Relaxed structures: Fe3Co2Ni7

The amount of Au in Fe3Co2Ni7 was varied, by putting it in place of one Ni atom (site 4 of 4) in cells of 24 and 12 atoms. In each cell the atoms and the lattice relaxed.

Fe3Co2Ni7 (Pmmm), spin-polarized, relaxed in PBEsol (VASP):
{"group": "Pmmm", "cell": {"a": 3.455, "b": 3.496, "c": 10.487}, "sites": [["Co", "1d", 0.5, 0, 0.5], ["Co", "1f", 0.5, 0.5, 0], ["Fe", "1a", 0, 0, 0], ["Fe", "2q", 0, 0, 0.3349], ["Ni", "1g", 0, 0.5, 0.5], ["Ni", "2r", 0, 0.5, 0.1676], ["Ni", "2s", 0.5, 0, 0.1672], ["Ni", "2t", 0.5, 0.5, 0.3353]]}

Au substituting for Ni (site 4 of 4) in Fe3Co2Ni7 (Pmmm), 7.14% Au, spin-polarized, relaxed in PBEsol (VASP):
{"group": "Fmmm", "cell": {"a": 6.975, "b": 7.095, "c": 21.123}, "sites": [["Au", "4b", 0, 0, 0.5], ["Co", "8d", 0.25, 0, 0.25], ["Co", "8e", 0.25, 0.25, 0], ["Fe", "8c", 0, 0.25, 0.25], ["Fe", "16m", 0, 0.2422, 0.086], ["Ni", "4a", 0, 0, 0], ["Ni", "8i", 0, 0, 0.1685], ["Ni", "8i", 0, 0, 0.333], ["Ni", "16j", 0.25, 0.25, 0.1679], ["Ni", "16n", 0.2448, 0, 0.0853]]}

Au substituting for Ni (site 4 of 4) in Fe3Co2Ni7 (Pmmm), 14.3% Au, spin-polarized, relaxed in PBEsol (VASP):
12
Lattice="3.5032 0 0 0 3.5848 0 0 0 10.6685" pbc="T T T"
Fe 0 0 0
Co 1.752 1.792 0
Ni 1.752 0 1.722
Ni 0 1.792 1.726
Fe 0 0 3.428
Ni 1.752 1.792 3.451
Co 1.752 0 5.334
Au 0 1.792 5.334
Fe 0 0 7.24
Ni 1.752 1.792 7.217
Ni 1.752 0 8.947
Ni 0 1.792 8.943
